Relaxed structures: Mg4ZnO5

Biaxial strain was applied to Mg4ZnO5 in the (0001) plane. Positive strain is tensile. Indices refer to the conventional cell of the ordered crystal (R-3m). On the cubic axes of the simpler crystal in which Mg and Zn aren't told apart, (0001) is of the type {111}. The atoms and the rest of the lattice relaxed, so that the only stress is the imposed one.

Mg4ZnO5 (R-3m), relaxed in r2SCAN (VASP):
{"group": "R-3m", "cell": {"a": 2.979, "c": 36.458}, "sites": [["Mg", "6c", 0, 0, 0.0995], ["Mg", "6c", 0, 0, 0.3002], ["O", "3a", 0, 0, 0], ["O", "6c", 0, 0, 0.2014], ["O", "6c", 0, 0, 0.3997], ["Zn", "3b", 0, 0, 0.5]]}

Mg4ZnO5 (R-3m), -1.6% biaxial strain in the (0001) plane, relaxed in r2SCAN (VASP):
{"group": "R-3m", "cell": {"a": 2.932, "c": 36.713}, "sites": [["Mg", "6c", 0, 0, 0.0994], ["Mg", "6c", 0, 0, 0.3002], ["O", "3a", 0, 0, 0], ["O", "6c", 0, 0, 0.2015], ["O", "6c", 0, 0, 0.3996], ["Zn", "3b", 0, 0, 0.5]]}

Mg4ZnO5 (R-3m), -1.6% biaxial strain in the (0001) plane, relaxed in PBEsol (VASP):
{"group": "R-3m", "cell": {"a": 2.941, "c": 36.79}, "sites": [["Mg", "6c", 0, 0, 0.0996], ["Mg", "6c", 0, 0, 0.3002], ["O", "3a", 0, 0, 0], ["O", "6c", 0, 0, 0.2013], ["O", "6c", 0, 0, 0.3997], ["Zn", "3b", 0, 0, 0.5]]}

Mg4ZnO5 (R-3m), -0.8% biaxial strain in the (0001) plane, relaxed in r2SCAN (VASP):
{"group": "R-3m", "cell": {"a": 2.955, "c": 36.585}, "sites": [["Mg", "6c", 0, 0, 0.0994], ["Mg", "6c", 0, 0, 0.3002], ["O", "3a", 0, 0, 0], ["O", "6c", 0, 0, 0.2014], ["O", "6c", 0, 0, 0.3996], ["Zn", "3b", 0, 0, 0.5]]}

Mg4ZnO5 (R-3m), -0.8% biaxial strain in the (0001) plane, relaxed in PBEsol (VASP):
{"group": "R-3m", "cell": {"a": 2.965, "c": 36.654}, "sites": [["Mg", "6c", 0, 0, 0.0996], ["Mg", "6c", 0, 0, 0.3001], ["O", "3a", 0, 0, 0], ["O", "6c", 0, 0, 0.2012], ["O", "6c", 0, 0, 0.3997], ["Zn", "3b", 0, 0, 0.5]]}

Mg4ZnO5 (R-3m), +0.8% biaxial strain in the (0001) plane, relaxed in r2SCAN (VASP):
{"group": "R-3m", "cell": {"a": 3.003, "c": 36.331}, "sites": [["Mg", "6c", 0, 0, 0.0996], ["Mg", "6c", 0, 0, 0.3001], ["O", "3a", 0, 0, 0], ["O", "6c", 0, 0, 0.2013], ["O", "6c", 0, 0, 0.3997], ["Zn", "3b", 0, 0, 0.5]]}

Mg4ZnO5 (R-3m), +0.8% biaxial strain in the (0001) plane, relaxed in PBEsol (VASP):
{"group": "R-3m", "cell": {"a": 3.012, "c": 36.382}, "sites": [["Mg", "6c", 0, 0, 0.0998], ["Mg", "6c", 0, 0, 0.3001], ["O", "3a", 0, 0, 0], ["O", "6c", 0, 0, 0.2011], ["O", "6c", 0, 0, 0.3998], ["Zn", "3b", 0, 0, 0.5]]}

Mg4ZnO5 (R-3m), +1.6% biaxial strain in the (0001) plane, relaxed in r2SCAN (VASP):
{"group": "R-3m", "cell": {"a": 3.027, "c": 36.203}, "sites": [["Mg", "6c", 0, 0, 0.0997], ["Mg", "6c", 0, 0, 0.3001], ["O", "3a", 0, 0, 0], ["O", "6c", 0, 0, 0.2012], ["O", "6c", 0, 0, 0.3998], ["Zn", "3b", 0, 0, 0.5]]}

Mg4ZnO5 (R-3m), +1.6% biaxial strain in the (0001) plane, relaxed in PBEsol (VASP):
{"group": "R-3m", "cell": {"a": 3.036, "c": 36.246}, "sites": [["Mg", "6c", 0, 0, 0.0999], ["Mg", "6c", 0, 0, 0.3], ["O", "3a", 0, 0, 0], ["O", "6c", 0, 0, 0.201], ["O", "6c", 0, 0, 0.3999], ["Zn", "3b", 0, 0, 0.5]]}

Mg4ZnO5 (R-3m), +1.6% biaxial strain in the (0001) plane, other dimensions held, relaxed in r2SCAN (VASP):
{"group": "R-3m", "cell": {"a": 3.027, "c": 36.458}, "sites": [["Mg", "6c", 0, 0, 0.0997], ["Mg", "6c", 0, 0, 0.3001], ["O", "3a", 0, 0, 0], ["O", "6c", 0, 0, 0.2012], ["O", "6c", 0, 0, 0.3997], ["Zn", "3b", 0, 0, 0.5]]}

Mg4ZnO5 (R-3m), +1.6% biaxial strain in the (0001) plane, other dimensions held, relaxed in PBEsol (VASP):
{"group": "R-3m", "cell": {"a": 3.036, "c": 36.518}, "sites": [["Mg", "6c", 0, 0, 0.0999], ["Mg", "6c", 0, 0, 0.3001], ["O", "3a", 0, 0, 0], ["O", "6c", 0, 0, 0.201], ["O", "6c", 0, 0, 0.3999], ["Zn", "3b", 0, 0, 0.5]]}
